Relaxed structures: YAlO3

The crystal structure of YAlO3 was changed from R-3c to Pnma or R3c. The composition was held, and the atoms and the lattice relaxed within each structure's symmetry.

YAlO3 (R-3c), started as R-3c, relaxed in optB88-vdW (VASP):
{"group": "R-3c", "cell": {"a": 5.29, "c": 12.687}, "sites": [["Al", "6b", 0, 0, 0], ["O", "18e", 0, 0.4249, 0.75], ["Y", "6a", 0, 0, 0.25]]}

YAlO3 (Pnma), relaxed in optB88-vdW (VASP):
{"group": "Pnma", "cell": {"a": 5.359, "b": 7.414, "c": 5.201}, "sites": [["Al", "4b", 0, 0, 0.5], ["O", "4c", 0.0229, 0.75, 0.5862], ["O", "8d", 0.2057, 0.5453, 0.205], ["Y", "4c", 0.054, 0.25, 0.9876]]}
